Relaxed structures: CaLu2O4

In CaLu2O4, every Ca atom was replaced by Mg, Zn or Sr. Each began in the structure of CaLu2O4, and the atoms and the lattice relaxed within its symmetry.

MgLu2O4 (Fd-3m), relaxed in PBEsol:
{"group": "Fd-3m", "origin": 2, "cell": {"a": 9.09}, "sites": [["Lu", "16d", 0, 0, 0.5], ["Mg", "8a", 0.125, 0.125, 0.125], ["O", "32e", 0.0065, 0.0065, 0.7435]]}

ZnLu2O4 (Fd-3m), relaxed in r2SCAN:
{"group": "Fd-3m", "origin": 2, "cell": {"a": 9.089}, "sites": [["Lu", "16d", 0, 0, 0.5], ["O", "32e", 0.0061, 0.0061, 0.7439], ["Zn", "8a", 0.125, 0.125, 0.125]]}

ZnLu2O4 (Fd-3m), relaxed in PBEsol:
{"group": "Fd-3m", "origin": 2, "cell": {"a": 9.059}, "sites": [["Lu", "16d", 0, 0, 0.5], ["O", "32e", 0.0061, 0.0061, 0.7439], ["Zn", "8a", 0.125, 0.125, 0.125]]}

SrLu2O4 (Fd-3m), relaxed in r2SCAN:
{"group": "Fd-3m", "origin": 2, "cell": {"a": 9.608}, "sites": [["Lu", "16d", 0, 0, 0.5], ["O", "32e", 0.0177, 0.0177, 0.7323], ["Sr", "8a", 0.125, 0.125, 0.125]]}

SrLu2O4 (Fd-3m), relaxed in PBEsol:
{"group": "Fd-3m", "origin": 2, "cell": {"a": 9.559}, "sites": [["Lu", "16d", 0, 0, 0.5], ["O", "32e", 0.0175, 0.0175, 0.7325], ["Sr", "8a", 0.125, 0.125, 0.125]]}

SrLu2O4 (Fd-3m), held on the lattice of CaLu2O4, relaxed in r2SCAN:
{"group": "Fd-3m", "origin": 2, "cell": {"a": 9.426}, "sites": [["Lu", "16d", 0, 0, 0.5], ["O", "32e", 0.017, 0.017, 0.733], ["Sr", "8a", 0.125, 0.125, 0.125]]}

SrLu2O4 (Fd-3m), held on the lattice of CaLu2O4, relaxed in PBEsol:
{"group": "Fd-3m", "origin": 2, "cell": {"a": 9.382}, "sites": [["Lu", "16d", 0, 0, 0.5], ["O", "32e", 0.0167, 0.0167, 0.7333], ["Sr", "8a", 0.125, 0.125, 0.125]]}
